Relaxed structures: LiCo2GaO4

In LiCo2GaO4, every O atom was replaced by S or Se. Each began in the structure of LiCo2GaO4, and the atoms and the lattice relaxed within its symmetry.

LiCo2GaO4 (I-42m), spin-polarized, relaxed in HSE06:
{"group": "I-42m", "cell": {"a": 4.504, "c": 8.977}, "sites": [["Co", "4d", 0, 0.5, 0.25], ["Ga", "2b", 0, 0, 0.5], ["Li", "2a", 0, 0, 0], ["O", "8i", 0.2368, 0.2368, 0.6204]]}

LiCo2GaO4 (I-42m), spin-polarized, relaxed in PBEsol:
{"group": "I-42m", "cell": {"a": 4.394, "c": 9.015}, "sites": [["Co", "4d", 0, 0.5, 0.25], ["Ga", "2b", 0, 0, 0.5], ["Li", "2a", 0, 0, 0], ["O", "8i", 0.2415, 0.2415, 0.6225]]}

LiCo2GaO4 (I-42m), spin-polarized, relaxed in r2SCAN:
{"group": "I-42m", "cell": {"a": 4.452, "c": 9.018}, "sites": [["Co", "4d", 0, 0.5, 0.25], ["Ga", "2b", 0, 0, 0.5], ["Li", "2a", 0, 0, 0], ["O", "8i", 0.239, 0.239, 0.6205]]}

LiCo2GaS4 (I-42m), spin-polarized, relaxed in PBEsol:
{"group": "I-42m", "cell": {"a": 5.203, "c": 10.402}, "sites": [["Co", "4d", 0, 0.5, 0.25], ["Ga", "2b", 0, 0, 0.5], ["Li", "2a", 0, 0, 0], ["S", "8i", 0.2451, 0.2451, 0.6359]]}

LiCo2GaS4 (I-42m), spin-polarized, relaxed in r2SCAN:
{"group": "I-42m", "cell": {"a": 5.373, "c": 10.505}, "sites": [["Co", "4d", 0, 0.5, 0.25], ["Ga", "2b", 0, 0, 0.5], ["Li", "2a", 0, 0, 0], ["S", "8i", 0.2417, 0.2417, 0.6295]]}

LiCo2GaSe4 (I-42m), spin-polarized, relaxed in PBEsol:
{"group": "I-42m", "cell": {"a": 5.508, "c": 10.978}, "sites": [["Co", "4d", 0, 0.5, 0.25], ["Ga", "2b", 0, 0, 0.5], ["Li", "2a", 0, 0, 0], ["Se", "8i", 0.2468, 0.2468, 0.6349]]}

LiCo2GaSe4 (I-42m), spin-polarized, relaxed in r2SCAN:
{"group": "I-42m", "cell": {"a": 5.665, "c": 11.061}, "sites": [["Co", "4d", 0, 0.5, 0.25], ["Ga", "2b", 0, 0, 0.5], ["Li", "2a", 0, 0, 0], ["Se", "8i", 0.2433, 0.2433, 0.6294]]}
